Relaxed structures: CdHgBr4

In a sheet of CdHgBr4, a fraction x of the Cd atoms was replaced by Mg. Every composition used one cell of 12 atoms with 2 of these sites, and the atoms and the in-plane lattice relaxed.

A sheet of CdHgBr4, relaxed in PBEsol+D3(BJ) (SIESTA):
12
Lattice="0 -7.8863 0 6.8274 3.9431 0 0 0 16.1191" pbc="T T F"
Br 2.247 -3.943 6.443
Br 2.247 0 6.443
Br 5.719 -1.972 6.456
Br 5.719 1.972 6.456
Cd 0 -3.943 8.06
Hg 3.414 -1.972 8.06
Cd 0 0 8.06
Hg 3.414 1.972 8.06
Br 1.109 -5.915 9.663
Br 4.581 -3.943 9.676
Br 1.109 -1.972 9.663
Br 4.581 0 9.676

A sheet of MgCdHg2Br8, relaxed in PBE (VASP):
12
Lattice="0 -8.0902 0 7.048 4.0451 0 0 0 16.1076" pbc="T T F"
Br 2.328 -4.045 6.459
Br 5.953 -2.09 6.499
Br 2.237 0 6.491
Br 5.953 2.09 6.499
Cd 0 -4.045 8.054
Hg 3.524 -2.023 8.054
Mg 0 0 8.054
Hg 3.524 2.023 8.054
Br 1.095 -6.135 9.609
Br 4.811 -4.045 9.616
Br 1.095 -1.955 9.609
Br 4.72 0 9.649

A sheet of MgCdHg2Br8, relaxed in PBEsol+D3(BJ) (SIESTA):
12
Lattice="0 -7.8236 0 6.7846 3.9118 0 0 0 16.1076" pbc="T T F"
Br 2.233 -3.912 6.426
Br 5.713 -2.009 6.472
Br 2.171 0 6.459
Br 5.713 2.009 6.472
Cd 0 -3.912 8.054
Hg 3.392 -1.956 8.054
Mg 0 0 8.054
Hg 3.392 1.956 8.054
Br 1.072 -5.921 9.635
Br 4.614 -3.912 9.649
Br 1.072 -1.903 9.635
Br 4.552 0 9.681

A sheet of MgHgBr4, relaxed in PBE (VASP):
12
Lattice="0 -7.9759 0 6.9915 3.988 0 0 0 16.0436" pbc="T T F"
Br 2.222 -3.988 6.45
Br 5.941 -1.994 6.49
Br 2.222 0 6.45
Br 5.941 1.994 6.49
Mg 0 -3.988 8.022
Hg 3.496 -1.994 8.022
Mg 0 0 8.022
Hg 3.496 1.994 8.022
Br 1.05 -5.982 9.554
Br 4.77 -3.988 9.593
Br 1.05 -1.994 9.554
Br 4.77 0 9.593

A sheet of MgHgBr4, relaxed in PBEsol+D3(BJ) (SIESTA):
12
Lattice="0 -7.7553 0 6.7515 3.8777 0 0 0 16.0436" pbc="T T F"
Br 2.159 -3.878 6.417
Br 2.159 0 6.417
Br 5.714 -1.939 6.464
Br 5.714 1.939 6.464
Mg 0 -3.878 8.022
Hg 3.376 -1.939 8.022
Mg 0 0 8.022
Hg 3.376 1.939 8.022
Br 1.037 -5.816 9.58
Br 4.593 -3.878 9.626
Br 1.037 -1.939 9.58
Br 4.593 0 9.626
